Relaxed structures: MgScGa

One point defect at a time was put into MgScGa: Mg vacancy; Sc vacancy; Ga vacancy (next to 6 Mg and 3 Sc). The perfect cell has 27 atoms. Its lattice was held, and the atoms relaxed.

A neutral Mg vacancy in MgScGa (P31m), 27-atom cell, relaxed in r2SCAN:
26
Lattice="3.4924 6.049 -4.2358 3.4924 -6.049 -4.2358 -6.9848 0 -4.2358" pbc="T T T"
Mg -0.899 -1.353 -10.627
Mg 1.621 0.101 -10.627
Sc -1.983 -3.427 -8.517
Sc 1.445 -2.502 -8.502
Sc 3.959 0.004 -8.517
Ga -0.072 0.125 -8.502
Sc -1.92 3.325 -8.526
Sc -3.019 -0.027 -8.432
Sc 1.533 2.601 -8.432
Ga 0.008 -4.027 -6.37
Ga 3.483 -2.021 -6.37
Mg -0.849 -1.489 -6.369
Mg 1.714 -0.009 -6.369
Ga -3.5 2.043 -6.359
Ga -0.019 4.053 -6.359
Ga -3.475 -2.101 -6.334
Mg -5.26 -0.037 -6.295
Mg -0.854 1.479 -6.279
Ga 3.557 1.959 -6.334
Mg 2.662 4.537 -6.295
Ga 3.404 -5.895 -4.218
Sc 1.588 -2.75 -4.153
Ga 0.063 -0.109 -4.22
Sc -2.982 -0.018 -4.227
Sc 1.506 2.573 -4.227
Mg -0.853 1.477 -2.206

A neutral Mg vacancy in MgScGa (P31m), 27-atom cell, relaxed in PBEsol:
26
Lattice="3.4712 6.0123 -4.204 3.4712 -6.0123 -4.204 -6.9424 0 -4.204" pbc="T T T"
Mg -0.914 -1.331 -10.581
Mg 1.61 0.126 -10.581
Sc -1.964 -3.381 -8.479
Sc 1.405 -2.434 -8.467
Sc 3.91 0.01 -8.479
Ga -0.139 0.241 -8.487
Sc -1.849 3.202 -8.443
Sc -3.05 -0.065 -8.348
Sc 1.581 2.609 -8.348
Mg -0.853 -1.469 -6.358
Mg 1.699 0.004 -6.358
Ga 0.018 -3.988 -6.349
Ga -3.456 -2.154 -6.272
Ga 3.445 -2.009 -6.349
Ga 3.594 1.915 -6.272
Ga -3.477 2.022 -6.311
Ga -0.013 4.022 -6.311
Mg -5.229 -0.055 -6.163
Mg -0.845 1.463 -6.157
Mg 2.662 4.5 -6.163
Ga 0.114 -0.197 -4.171
Sc -2.928 -0.043 -4.185
Sc 1.502 2.514 -4.185
Ga 3.282 -5.685 -4.14
Sc 1.599 -2.77 -4.137
Mg -0.85 1.472 -2.265

A neutral Sc vacancy in MgScGa (P31m), 27-atom cell, relaxed in r2SCAN:
26
Lattice="3.4924 6.049 -4.2358 3.4924 -6.049 -4.2358 -6.9848 0 -4.2358" pbc="T T T"
Mg -0.9 1.559 -10.792
Mg -0.812 -1.481 -10.611
Mg 1.689 -0.037 -10.611
Sc -2.876 0.019 -8.492
Sc 1.421 2.5 -8.492
Sc -1.992 3.45 -8.53
Ga -3.434 5.948 -8.511
Sc -1.904 -3.395 -8.449
Sc 1.561 -2.704 -8.435
Ga 0.065 -0.112 -8.448
Sc 3.892 -0.049 -8.449
Ga -0.063 -4.094 -6.368
Ga -3.426 -1.996 -6.35
Ga 3.577 -1.993 -6.368
Mg -0.854 1.478 -6.43
Ga -3.476 2.013 -6.374
Ga 3.442 1.969 -6.35
Ga -0.006 4.017 -6.374
Mg -0.797 -1.503 -6.198
Mg 1.7 -0.061 -6.198
Mg 2.555 -4.425 -6.047
Sc -3.035 -0.008 -4.259
Sc 1.524 2.625 -4.259
Ga -0.189 0.327 -4.163
Mg -0.856 -1.465 -2.23
Mg 1.696 0.009 -2.23

A neutral Sc vacancy in MgScGa (P31m), 27-atom cell, relaxed in PBEsol:
26
Lattice="3.4712 6.0123 -4.204 3.4712 -6.0123 -4.204 -6.9424 0 -4.204" pbc="T T T"
Mg -0.894 1.548 -10.744
Mg -0.799 -1.479 -10.531
Mg 1.68 -0.048 -10.531
Sc -1.979 3.427 -8.481
Ga -3.395 5.88 -8.462
Sc -1.865 -3.365 -8.381
Sc 1.567 -2.713 -8.361
Ga 0.089 -0.154 -8.366
Sc 3.846 -0.068 -8.381
Sc -2.82 0.034 -8.438
Sc 1.381 2.459 -8.438
Mg -0.849 1.471 -6.409
Ga -0.069 -4.076 -6.312
Ga -3.404 -1.98 -6.321
Ga 3.565 -1.978 -6.312
Ga -3.451 2 -6.332
Ga 3.417 1.958 -6.321
Ga -0.007 3.988 -6.332
Mg -0.787 -1.497 -6.098
Mg 1.69 -0.066 -6.098
Mg 2.522 -4.368 -5.919
Sc -3.045 -0.009 -4.239
Sc 1.53 2.633 -4.239
Ga -0.241 0.418 -4.11
Mg -0.856 -1.452 -2.257
Mg 1.686 0.015 -2.257

A neutral Ga vacancy (next to 6 Mg and 3 Sc) in MgScGa (P31m), 27-atom cell, relaxed in r2SCAN:
{"group": "R3m", "cell": {"a": 12.098, "c": 12.707}, "sites": [["Ga", "3a", 0, 0, 0.3423], ["Ga", "3a", 0, 0, 0.9895], ["Ga", "18c", 0.0008, 0.3351, 0.8336], ["Mg", "9b", 0.0809, 0.1618, 0.5202], ["Mg", "9b", 0.081, 0.1619, 0.1647], ["Mg", "9b", 0.0823, 0.1647, 0.8152], ["Sc", "9b", 0.183, 0.3661, 0.337], ["Sc", "9b", 0.1913, 0.3826, 0.0007], ["Sc", "9b", 0.195, 0.3901, 0.6622]]}

A neutral Ga vacancy (next to 6 Mg and 3 Sc) in MgScGa (P31m), 27-atom cell, relaxed in PBEsol:
{"group": "R3m", "cell": {"a": 12.025, "c": 12.612}, "sites": [["Ga", "3a", 0, 0, 0.3432], ["Ga", "3a", 0, 0, 0.9885], ["Ga", "18c", 0.0008, 0.3351, 0.8337], ["Mg", "9b", 0.0808, 0.1616, 0.5227], ["Mg", "9b", 0.0809, 0.1619, 0.1644], ["Mg", "9b", 0.0823, 0.1646, 0.813], ["Sc", "9b", 0.1818, 0.3636, 0.3374], ["Sc", "9b", 0.1913, 0.3826, 0.0004], ["Sc", "9b", 0.1957, 0.3914, 0.6621]]}
